Relaxed structures: CePtSi

Superlattices of CePtSi and CeIrSi were built with (001) interfaces. Each has n planes of Pt and then n of Ir, and n was varied. Each stands free: its atoms and lattice relaxed, so the two kinds of layer share one in-plane lattice. The two pure crystals are given unstrained, in the same structure.

CePtSi (I41md), relaxed in TM (VASP):
{"group": "I4_1md", "cell": {"a": 4.069, "c": 14.658}, "sites": [["Ce", "4a", 0, 0, 0.7514], ["Pt", "4a", 0, 0, 0.3349], ["Si", "4a", 0, 0, 0.1703]]}

CePtSi (I41md), relaxed in HSE12s (our DFT code):
{"group": "I4_1md", "cell": {"a": 4.055, "c": 14.579}, "sites": [["Ce", "4a", 0, 0, 0.7511], ["Pt", "4a", 0, 0, 0.3353], ["Si", "4a", 0, 0, 0.17]]}

Ce2IrPtSi2 (Imm2), 1 + 1 superlattice, relaxed in PBEsol (our DFT code):
{"group": "Imm2", "cell": {"a": 4.04, "b": 4.069, "c": 14.581}, "sites": [["Ce", "2a", 0, 0, 0.7535], ["Ce", "2b", 0, 0.5, 0.9939], ["Ir", "2b", 0, 0.5, 0.415], ["Pt", "2a", 0, 0, 0.1653], ["Si", "2a", 0, 0, 0.3301], ["Si", "2b", 0, 0.5, 0.5791]]}

Ce2IrPtSi2 (Imm2), 1 + 1 superlattice, relaxed in TM (VASP):
{"group": "Imm2", "cell": {"a": 4.037, "b": 4.066, "c": 14.618}, "sites": [["Ce", "2a", 0, 0, 0.7533], ["Ce", "2b", 0, 0.5, 0.9942], ["Ir", "2b", 0, 0.5, 0.4151], ["Pt", "2a", 0, 0, 0.1654], ["Si", "2a", 0, 0, 0.33], ["Si", "2b", 0, 0.5, 0.579]]}

Ce2IrPtSi2 (Imm2), 1 + 1 superlattice, relaxed in HSE12s (our DFT code):
{"group": "Imm2", "cell": {"a": 3.983, "b": 4.075, "c": 14.605}, "sites": [["Ce", "2a", 0, 0, 0.756], ["Ce", "2b", 0, 0.5, 0.9934], ["Ir", "2b", 0, 0.5, 0.4146], ["Pt", "2a", 0, 0, 0.1649], ["Si", "2a", 0, 0, 0.3297], ["Si", "2b", 0, 0.5, 0.5784]]}

Ce2IrPtSi2 (Imm2), 1 + 1 superlattice, relaxed in HSE06 (our DFT code):
{"group": "Imm2", "cell": {"a": 3.991, "b": 4.087, "c": 14.678}, "sites": [["Ce", "2a", 0, 0, 0.9923], ["Ce", "2b", 0, 0.5, 0.7551], ["Ir", "2a", 0, 0, 0.4153], ["Pt", "2b", 0, 0.5, 0.1656], ["Si", "2a", 0, 0, 0.5789], ["Si", "2b", 0, 0.5, 0.3298]]}

CeIrSi (I41md), relaxed in r2SCAN (our DFT code):
{"group": "I4_1md", "cell": {"a": 4.119, "c": 14.337}, "sites": [["Ce", "4a", 0, 0, 0.7495], ["Ir", "4a", 0, 0, 0.3368], ["Si", "4a", 0, 0, 0.1701]]}

CeIrSi (I41md), relaxed in PBEsol (our DFT code):
{"group": "I4_1md", "cell": {"a": 4.059, "c": 14.388}, "sites": [["Ce", "4a", 0, 0, 0.7511], ["Ir", "4a", 0, 0, 0.3353], ["Si", "4a", 0, 0, 0.1701]]}

CeIrSi (I41md), relaxed in TM (VASP):
{"group": "I4_1md", "cell": {"a": 4.048, "c": 14.482}, "sites": [["Ce", "4a", 0, 0, 0.7515], ["Ir", "4a", 0, 0, 0.3348], ["Si", "4a", 0, 0, 0.1702]]}

CeIrSi (I41md), relaxed in HSE12s (our DFT code):
{"group": "I4_1md", "cell": {"a": 4.046, "c": 14.344}, "sites": [["Ce", "4a", 0, 0, 0.7479], ["Ir", "4a", 0, 0, 0.3373], ["Si", "4a", 0, 0, 0.1713]]}

CeIrSi (I41md), relaxed in HSE06 (our DFT code):
{"group": "I4_1md", "cell": {"a": 3.992, "c": 14.817}, "sites": [["Ce", "4a", 0, 0, 0.7551], ["Ir", "4a", 0, 0, 0.3312], ["Si", "4a", 0, 0, 0.1702]]}
